Relaxed structures: Zn2In3

Films of Zn2In3 with (100) faces were cut to different thicknesses. Each has the bulk's composition, and bare surfaces. The in-plane lattice was held at the bulk's, and all atoms relaxed.

Zn2In3 (P4/mbm), relaxed in r2SCAN+SOC (our DFT code):
{"group": "P4/mbm", "cell": {"a": 7.151, "c": 4.26}, "sites": [["In", "2a", 0, 0, 0], ["In", "4h", 0.175, 0.325, 0.5], ["Zn", "4g", 0.1244, 0.6244, 0]]}

Zn2In3 (P4/mbm), relaxed in LDA (SIESTA):
{"group": "P4/mbm", "cell": {"a": 7.13, "c": 4.039}, "sites": [["In", "2a", 0, 0, 0], ["In", "4h", 0.1741, 0.3259, 0.5], ["Zn", "4g", 0.1239, 0.6239, 0]]}

The (100) surface of Zn2In3 (P4/mbm), 3.6 Å film, relaxed in r2SCAN (our DFT code):
5
Lattice="7.152 0 0 0 4.2658 0 0 0 15.5177" pbc="T T F"
In 2.233 2.133 6.838
Zn 4.487 0 6.869
In 0 0 7.759
Zn 2.665 0 8.649
In 4.919 2.133 8.68

The (100) surface of Zn2In3 (P4/mbm), 3.6 Å film, relaxed in PBEsol (our DFT code):
5
Lattice="7.1758 0 0 0 4.1429 0 0 0 15.5177" pbc="T T F"
Zn 4.415 0 6.772
In 2.176 2.071 6.928
In 0 0 7.759
In 5 2.071 8.59
Zn 2.761 0 8.746

The (100) surface of Zn2In3 (P4/mbm), 3.6 Å film, relaxed in r2SCAN+SOC (our DFT code):
5
Lattice="7.1509 0 0 0 4.2609 0 0 0 15.5177" pbc="T T F"
In 2.232 2.13 6.838
Zn 4.488 0 6.873
In 0 0 7.759
Zn 2.663 0 8.645
In 4.919 2.13 8.68

The (100) surface of Zn2In3 (P4/mbm), 3.6 Å film, relaxed in LDA (SIESTA):
5
Lattice="7.1303 0 0 0 4.0395 0 0 0 15.5177" pbc="T T F"
Zn 4.376 0 6.764
In 2.157 2.02 6.894
In 0 0 7.759
In 4.973 2.02 8.624
Zn 2.755 0 8.754

The (100) surface of Zn2In3 (P4/mbm), 7.2 Å film, relaxed in r2SCAN (our DFT code):
10
Lattice="7.152 0 0 0 4.2658 0 0 0 19.1056" pbc="T T F"
In 2.705 2.133 6.627
In 0.194 0 7.14
Zn 4.628 0 7.665
Zn 2.475 0 9.097
In 0.725 2.133 9.51
In 4.301 2.133 9.595
Zn 6.051 0 10.008
Zn 1.052 0 11.441
In 3.77 0 11.966
In 6.281 2.133 12.478

The (100) surface of Zn2In3 (P4/mbm), 7.2 Å film, relaxed in PBEsol (our DFT code):
10
Lattice="7.1758 0 0 0 4.1429 0 0 0 19.1056" pbc="T T F"
In 2.699 2.071 6.655
In 0.19 0 7.149
Zn 4.649 0 7.627
Zn 2.492 0 9.075
In 0.734 2.071 9.52
In 4.322 2.071 9.586
Zn 6.08 0 10.031
Zn 1.062 0 11.478
In 3.777 0 11.957
In 6.287 2.071 12.45

The (100) surface of Zn2In3 (P4/mbm), 7.2 Å film, relaxed in r2SCAN+SOC (our DFT code):
10
Lattice="7.1509 0 0 0 4.2609 0 0 0 19.1056" pbc="T T F"
In 2.705 2.13 6.638
In 0.195 0 7.14
Zn 4.625 0 7.659
Zn 2.476 0 9.102
In 0.725 2.13 9.507
In 4.3 2.13 9.598
Zn 6.052 0 10.004
Zn 1.05 0 11.447
In 3.771 0 11.965
In 6.28 2.13 12.468

The (100) surface of Zn2In3 (P4/mbm), 7.2 Å film, relaxed in LDA (SIESTA):
10
Lattice="7.1303 0 0 0 4.0395 0 0 0 19.1056" pbc="T T F"
In 2.731 2.02 6.715
In 0.186 0 7.067
Zn 4.684 0 7.751
Zn 2.451 0 9.003
In 0.643 2.02 9.405
In 4.208 2.02 9.7
Zn 6.016 0 10.103
Zn 1.119 0 11.354
In 3.752 0 12.038
In 6.296 2.02 12.391

The (100) surface of Zn2In3 (P4/mbm), 10.8 Å film, relaxed in r2SCAN+SOC (our DFT code):
15
Lattice="7.1509 0 0 0 4.2609 0 0 0 22.6934" pbc="T T F"
In 2.901 2.13 6.661
In 0.413 0 7.284
Zn 4.866 0 7.251
Zn 2.767 0 8.762
In 4.999 2.13 9.228
In 1.3 2.13 10.029
Zn 6.515 0 10.251
In 3.575 0 11.347
Zn 0.636 0 12.442
In 5.851 2.13 12.664
In 2.152 2.13 13.465
Zn 4.384 0 13.931
Zn 2.285 0 15.442
In 6.738 0 15.409
In 4.25 2.13 16.033

The (100) surface of Zn2In3 (P4/mbm), 10.8 Å film, relaxed in LDA (SIESTA):
15
Lattice="7.1303 0 0 0 4.0395 0 0 0 22.6934" pbc="T T F"
In 2.599 2.02 6.643
Zn 4.599 0 7.04
In 0.149 0 7.509
Zn 2.691 0 8.765
In 4.834 2.02 9.122
In 1.206 2.02 10.091
Zn 6.319 0 10.385
In 3.565 0 11.347
Zn 0.811 0 12.308
In 5.924 2.02 12.602
In 2.296 2.02 13.572
Zn 4.439 0 13.929
In 6.981 0 15.184
Zn 2.531 0 15.654
In 4.531 2.02 16.051

The (100) surface of Zn2In3 (P4/mbm), 14.4 Å film, relaxed in r2SCAN (our DFT code):
20
Lattice="7.152 0 0 0 4.2658 0 0 0 26.2813" pbc="T T F"
In 2.968 2.133 6.548
In 0.416 0 7.239
Zn 4.935 0 7.572
Zn 2.679 0 8.716
In 4.493 2.133 9.485
In 1.101 2.133 9.871
Zn 6.298 0 9.989
In 3.223 0 11.522
Zn 0.476 0 12.13
In 5.596 2.133 12.47
In 2.02 2.133 13.811
Zn 4.052 0 14.152
In 6.799 0 14.759
Zn 2.722 0 16.292
In 4.677 2.133 16.411
In 0.917 2.133 16.797
Zn 6.255 0 17.565
Zn 1.359 0 18.709
In 3.992 0 19.042
In 6.544 2.133 19.733

The (100) surface of Zn2In3 (P4/mbm), 14.4 Å film, relaxed in PBEsol (our DFT code):
20
Lattice="7.1758 0 0 0 4.1429 0 0 0 26.2813" pbc="T T F"
In 2.528 2.071 6.637
Zn 4.561 0 7.099
In 0.063 0 7.51
Zn 2.625 0 8.777
In 4.801 2.071 9.15
In 1.145 2.071 9.997
Zn 6.286 0 10.349
In 3.563 0 11.41
Zn 0.839 0 12.179
In 5.88 2.071 12.548
In 2.292 2.071 13.733
Zn 4.427 0 14.102
In 7.151 0 14.872
Zn 2.698 0 15.933
In 4.733 2.071 16.285
In 1.213 2.071 17.131
Zn 6.213 0 17.504
In 3.651 0 18.771
Zn 0.973 0 19.182
In 6.116 2.071 19.644

The (100) surface of Zn2In3 (P4/mbm), 14.4 Å film, relaxed in r2SCAN+SOC (our DFT code):
20
Lattice="7.1509 0 0 0 4.2609 0 0 0 26.2813" pbc="T T F"
In 2.971 2.13 6.553
In 0.423 0 7.237
Zn 4.939 0 7.559
Zn 2.686 0 8.717
In 4.495 2.13 9.485
In 1.106 2.13 9.873
Zn 6.302 0 9.984
In 3.209 0 11.521
Zn 0.465 0 12.134
In 5.583 2.13 12.468
In 2.008 2.13 13.813
Zn 4.041 0 14.147
In 6.784 0 14.76
Zn 2.727 0 16.297
In 4.681 2.13 16.408
In 0.92 2.13 16.796
Zn 6.261 0 17.564
Zn 1.363 0 18.722
In 3.999 0 19.044
In 6.547 2.13 19.729

The (100) surface of Zn2In3 (P4/mbm), 14.4 Å film, relaxed in LDA (SIESTA):
20
Lattice="7.1303 0 0 0 4.0395 0 0 0 26.2813" pbc="T T F"
In 2.471 2.02 6.68
Zn 4.528 0 7.123
In 0.059 0 7.57
Zn 2.63 0 8.808
In 4.74 2.02 9.191
In 1.149 2.02 10.056
Zn 6.252 0 10.397
In 3.549 0 11.43
Zn 0.847 0 12.199
In 5.86 2.02 12.555
In 2.295 2.02 13.726
Zn 4.413 0 14.082
In 7.115 0 14.851
Zn 2.687 0 15.884
In 4.714 2.02 16.225
In 1.175 2.02 17.09
Zn 6.195 0 17.474
In 3.624 0 18.711
Zn 0.963 0 19.159
In 6.036 2.02 19.601
